Computed properties of Cu3AuInSn (P3m1)

This crystal was derived from Pd3AuInSn (P3m1; itself made from Pd3AuSn2 by substitution) by replacing Pd by Cu.

Structure relaxed by r2SCAN in a DFT program. Relaxed separately: the hybrid HSE06.

Computing times, on virtual CPUs of a shared AMD EPYC server
Method | k-points | One run
r2SCAN | 10×10×7 | 1.9 min on 1 CPU
r2SCAN+SOC | 10×10×7 | 2.4 min on 2 CPUs
HSE06 | 8×8×6 | 1.7 min on 6 CPUs
One run is the wall time to compute the 6-atom cell from scratch, at fixed geometry with those k-points, plus any analysis of its bands, orbitals and charges, which differs between methods.

A machine-learned potential finds that this structure, once disturbed, distorts and gains at least 55 meV per atom. The plasma energy is the unscreened one, from the bands' slopes on the Fermi surface, which was sampled on a fine grid of its own, and not on the k-mesh. It is not the plasmon's energy, which is shifted by transitions between bands. Among metals that have been measured, Drude fits to optical data mostly come within 10% of such values for simple and noble metals. They are up to about 40% lower for transition metals and their compounds, and lower still for strongly correlated ones. The mean over directions is a root mean square. Spin-orbit coupling can matter with Au: in tests on metals with 5d elements, it lowered the plasma energy by 5% typically and 17% at most. The product ρλ of resistivity and mean free path follows from the Fermi surface alone, which was sampled on a fine grid of its own, and not on the k-mesh. It assumes one mean free path λ for all electrons, and gives neither ρ nor λ by itself. The smaller it is, the less resistivity a thin film's or wire's surfaces add. As a guide to real films it is rough: among metals that have been measured, fits to resistivity against thickness match it for some, and are larger for most, at times tenfold. The mean over directions is a harmonic one. Spin-orbit coupling can matter with Au: in tests on W and Pt, it raised ρλ by 10 to 25%. HSE06 tends to make a metal's bands too wide and its moments too large, so a GGA is often nearer to measurement.

Trigonal, P3m1 (No. 156), with a = 4.497 Å, c = 5.514 Å
Cu 1b (1/3, 2/3, 0.693), 1c (2/3, 1/3, 0.329), 1a (0, 0, 0.983)
In 1b (1/3, 2/3, 0.199)
Sn 1c (2/3, 1/3, 0.818)
Au 1a (0, 0, 0.478)

Property | Method and value
Formation energy (eV/atom) | r2SCAN gives 0.078, HSE06 gives −0.007
Volume per atom (Å³) | r2SCAN gives 16.10, HSE06 gives 16.39
Drude plasma energy (mean over directions), in eV | r2SCAN gives 7.13
Resistivity times mean free path, ρλ (mean over directions), in 10⁻¹⁶ Ω m² | r2SCAN gives 10.5

It has no band gap in r2SCAN. It has none in HSE06 either.

At 0 K, PBEsol in a DFT program finds it unstable against strain. In r2SCAN it is unstable against its elements.